Relaxed structures: Ga6Al2As7Sb

In Ga6Al2As7Sb, a fraction x of the Al atoms was replaced by In. Every composition used one cell of 16 atoms with 2 of these sites, and the atoms and the lattice relaxed.

Ga6Al2As7Sb (Cm), relaxed in PBEsol (GPAW):
{"group": "Cm", "cell": {"a": 13.341, "b": 8.098, "c": 7.008, "beta": 90.01}, "sites": [["Al", "2a", 0.0018, 0.5, 0.6634], ["Al", "2a", 0.26, 0, 0.3356], ["As", "2a", 0.0638, 0.5, 0.3319], ["As", "2a", 0.3089, 0.5, 0.67], ["As", "2a", 0.3162, 0, 0.67], ["As", "4b", 0.0622, 0.2523, 0.8315], ["As", "4b", 0.3132, 0.2498, 0.1644], ["Ga", "2a", 0.2512, 0.5, 0.3322], ["Ga", "2a", 0.4943, 0.5, 0.6828], ["Ga", "4b", 0.2482, 0.2479, 0.8336], ["Ga", "4b", 0.4985, 0.2409, 0.1594], ["Sb", "2a", 0.0637, 0, 0.3364]]}

Ga6Al2As7Sb (Cm), relaxed in r2SCAN (VASP):
{"group": "Cm", "cell": {"a": 13.322, "b": 8.079, "c": 6.992, "beta": 90.01}, "sites": [["Al", "2a", 0.0016, 0.5, 0.6632], ["Al", "2a", 0.2601, 0, 0.3356], ["As", "2a", 0.0638, 0.5, 0.3312], ["As", "2a", 0.309, 0.5, 0.6706], ["As", "2a", 0.316, 0, 0.6702], ["As", "4b", 0.0623, 0.2523, 0.8315], ["As", "4b", 0.3135, 0.2498, 0.1645], ["Ga", "2a", 0.2512, 0.5, 0.3327], ["Ga", "2a", 0.4942, 0.5, 0.6834], ["Ga", "4b", 0.2482, 0.2478, 0.8342], ["Ga", "4b", 0.4983, 0.2401, 0.1584], ["Sb", "2a", 0.0635, 0, 0.3359]]}

Ga6AlInAs7Sb (Cm), relaxed in PBEsol (GPAW):
{"group": "Cm", "cell": {"a": 13.432, "b": 8.169, "c": 7.067, "beta": 90.03}, "sites": [["Al", "2a", 0.004, 0.5, 0.6651], ["As", "2a", 0.0633, 0.5, 0.3313], ["As", "2a", 0.3071, 0.5, 0.6676], ["As", "2a", 0.3201, 0, 0.6884], ["As", "4b", 0.0629, 0.2509, 0.8304], ["As", "4b", 0.3154, 0.2602, 0.157], ["Ga", "2a", 0.2511, 0.5, 0.3311], ["Ga", "2a", 0.4919, 0.5, 0.6851], ["Ga", "4b", 0.2481, 0.2499, 0.8334], ["Ga", "4b", 0.4992, 0.2404, 0.1568], ["In", "2a", 0.2593, 0, 0.3383], ["Sb", "2a", 0.0559, 0, 0.338]]}

Ga6In2As7Sb (Cm), relaxed in PBEsol (GPAW):
{"group": "Cm", "cell": {"a": 13.551, "b": 8.237, "c": 7.134, "beta": 90.13}, "sites": [["As", "2a", 0.0678, 0.5, 0.3149], ["As", "2a", 0.3062, 0.5, 0.6679], ["As", "2a", 0.3123, 0, 0.6844], ["As", "4b", 0.0651, 0.2402, 0.8388], ["As", "4b", 0.3164, 0.2584, 0.1572], ["Ga", "2a", 0.2541, 0.5, 0.3283], ["Ga", "2a", 0.491, 0.5, 0.6869], ["Ga", "4b", 0.2485, 0.2494, 0.8351], ["Ga", "4b", 0.4991, 0.2425, 0.1578], ["In", "2a", 0.005, 0.5, 0.6633], ["In", "2a", 0.256, 0, 0.3346], ["Sb", "2a", 0.0536, 0, 0.3418]]}

Ga6In2As7Sb (Cm), relaxed in r2SCAN (VASP):
{"group": "Cm", "cell": {"a": 13.544, "b": 8.23, "c": 7.131, "beta": 90.11}, "sites": [["As", "2a", 0.0675, 0.5, 0.3126], ["As", "2a", 0.3063, 0.5, 0.6678], ["As", "2a", 0.3117, 0, 0.6865], ["As", "4b", 0.0652, 0.2394, 0.8396], ["As", "4b", 0.3168, 0.2594, 0.1565], ["Ga", "2a", 0.2538, 0.5, 0.3276], ["Ga", "2a", 0.4911, 0.5, 0.688], ["Ga", "4b", 0.2483, 0.2496, 0.8358], ["Ga", "4b", 0.4991, 0.2427, 0.1568], ["In", "2a", 0.0049, 0.5, 0.6631], ["In", "2a", 0.2564, 0, 0.3348], ["Sb", "2a", 0.0534, 0, 0.3422]]}
